Computed properties of IrRh2Zn (I-4m2)

The starting structure is a calculated one from the Alexandria database (agm003181352).

Method
r2SCAN: meta-GGA DFT (our DFT code), gave the structure
HSE06: hybrid DFT (our DFT code), relaxed for itself

Computing times, on virtual CPUs of a shared AMD EPYC server
Method | k-points | One run
r2SCAN (our DFT code) | 13×13×13 | 76 s on 1 CPU
SCAN+rVV10 (VASP) | 13×13×13 | not given
LAK (VASP) | 13×13×13 | not given
HSE06 (our DFT code) | 11×11×11 | 43 s on 8 CPUs
HISS (our DFT code) | 11×11×11 | 41 s on 8 CPUs
One run is the wall time to compute the 4-atom cell from scratch, at fixed geometry with those k-points, plus any analysis of its bands, orbitals and charges, which differs between methods.

The plasma energy is the unscreened one, from the bands' slopes on the Fermi surface, which was sampled on a fine grid of its own, and not on the k-mesh. It is not the plasmon's energy, which is shifted by transitions between bands. Among metals that have been measured, Drude fits to optical data mostly come within 10% of such values for simple and noble metals. They are up to about 40% lower for transition metals and their compounds, and lower still for strongly correlated ones. The mean over directions is a root mean square, and can be far from the value in any one direction: here the values in the basal plane and along c differ by a factor of up to 1.5. Spin-orbit coupling can matter with Ir: in tests on metals with 5d elements, it lowered the plasma energy by 5% typically and 17% at most. The product ρλ of resistivity and mean free path follows from the Fermi surface alone, which was sampled on a fine grid of its own, and not on the k-mesh. It assumes one mean free path λ for all electrons, and gives neither ρ nor λ by itself. The smaller it is, the less resistivity a thin film's or wire's surfaces add. As a guide to real films it is rough: among metals that have been measured, fits to resistivity against thickness match it for some, and are larger for most, at times tenfold. The mean over directions is a harmonic one. Spin-orbit coupling can matter with Ir: in tests on W and Pt, it raised ρλ by 10 to 25%. The resistivity is only the part that phonons cause in a perfect, ordered crystal, by the Boltzmann equation with harmonic phonons and no thermal expansion. In tests, half of 74 compounds measured 1.1 to 2 times r2SCAN's value, or 1.2 to 2.1 times PBEsol's, in part from their defects. A quarter measured more, carbides often several times as much, and a few about a third less than was computed. Spin-orbit coupling is left out, and can matter with Ir: in tests with Ta, W, Re, Ir and Pt, leaving it out put the resistivity 4 to 36% low. The mean over directions is the inverse of the mean conductivity, and is near a polycrystal's value. HSE06 tends to make a metal's bands too wide and its moments too large, so a GGA is often nearer to measurement.

Structure
The crystal is tetragonal (I-4m2). Its primitive cell in POSCAR format:
IrRh2Zn
1.0
-1.9051 1.9051 3.7785
1.9051 -1.9051 3.7785
1.9051 1.9051 -3.7785
Zn Rh Ir
1 2 1
Direct
0.75 0.25 0.5
0 0 0
0.25 0.75 0.5
0.5 0.5 0

Properties
Method | Volume per atom (Å³) | Resistivity from phonons at 300 K (mean over directions), in μΩ cm | Drude plasma energy (mean over directions), in eV | Resistivity times mean free path, ρλ (mean over directions), in 10⁻¹⁶ Ω m²
r2SCAN | 13.71 | 12.4 | 4.71 | 10.5
HSE06 | 13.60 | n/a | n/a | n/a

It has no band gap in r2SCAN, and the states at the Fermi level are mainly Rh d and Ir d. It has none in HSE06 or HISS either.

Stability
At 0 K, r2SCAN finds no imaginary vibration in a supercell of 500 atoms.